Relaxed structures: ScNbO4

In ScNbO4, every Sc atom was replaced by Ga or In. Each began in the structure of ScNbO4, and the atoms and the lattice relaxed within its symmetry.

InNbO4 (I-4m2), relaxed in PBEsol:
{"group": "I-4m2", "cell": {"a": 3.873, "c": 11.12}, "sites": [["In", "2a", 0, 0, 0], ["Nb", "2c", 0, 0.5, 0.25], ["O", "4e", 0, 0, 0.2177], ["O", "4f", 0, 0.5, 0.0691]]}

InNbO4 (I-4m2), held on the lattice of ScNbO4, relaxed in PBEsol:
{"group": "I-4m2", "cell": {"a": 3.925, "c": 10.139}, "sites": [["In", "2a", 0, 0, 0], ["Nb", "2c", 0, 0.5, 0.25], ["O", "4e", 0, 0, 0.2237], ["O", "4f", 0, 0.5, 0.0573]]}
